Relaxed structures: Co2Si

In Co2Si, every Co atom was replaced by Pd or Pt. Each began in the structure of Co2Si, and the atoms and the lattice relaxed within its symmetry.

Co2Si (P63/mmc), unstable to distortion according to a learned potential, relaxed in PBEsol (GPAW):
{"group": "P6_3/mmc", "cell": {"a": 3.859, "c": 4.842}, "sites": [["Co", "2a", 0, 0, 0], ["Co", "2d", "1/3", "2/3", 0.75], ["Si", "2c", "1/3", "2/3", 0.25]]}

Co2Si (P63/mmc), unstable to distortion according to a learned potential, relaxed in AM05 (VASP):
{"group": "P6_3/mmc", "cell": {"a": 3.842, "c": 4.813}, "sites": [["Co", "2a", 0, 0, 0], ["Co", "2d", "1/3", "2/3", 0.75], ["Si", "2c", "1/3", "2/3", 0.25]]}

Pd2Si (P63/mmc), unstable to distortion according to a learned potential, relaxed in AM05 (VASP):
{"group": "P6_3/mmc", "cell": {"a": 4.154, "c": 5.519}, "sites": [["Pd", "2a", 0, 0, 0], ["Pd", "2d", "1/3", "2/3", 0.75], ["Si", "2c", "1/3", "2/3", 0.25]]}

Pt2Si (P63/mmc), unstable to distortion according to a learned potential, relaxed in AM05 (VASP):
{"group": "P6_3/mmc", "cell": {"a": 4.075, "c": 6.02}, "sites": [["Pt", "2a", 0, 0, 0], ["Pt", "2d", "1/3", "2/3", 0.75], ["Si", "2c", "1/3", "2/3", 0.25]]}

Pd2Si (P63/mmc), held on the lattice of Co2Si, relaxed in r2SCAN (VASP):
{"group": "P6_3/mmc", "cell": {"a": 3.851, "c": 4.83}, "sites": [["Pd", "2a", 0, 0, 0], ["Pd", "2d", "1/3", "2/3", 0.75], ["Si", "2c", "1/3", "2/3", 0.25]]}

Pd2Si (P63/mmc), held on the lattice of Co2Si, relaxed in PBEsol (GPAW):
{"group": "P6_3/mmc", "cell": {"a": 3.859, "c": 4.841}, "sites": [["Pd", "2a", 0, 0, 0], ["Pd", "2d", "1/3", "2/3", 0.75], ["Si", "2c", "1/3", "2/3", 0.25]]}

Pd2Si (P63/mmc), held on the lattice of Co2Si, relaxed in AM05 (VASP):
{"group": "P6_3/mmc", "cell": {"a": 3.841, "c": 4.813}, "sites": [["Pd", "2a", 0, 0, 0], ["Pd", "2d", "1/3", "2/3", 0.75], ["Si", "2c", "1/3", "2/3", 0.25]]}
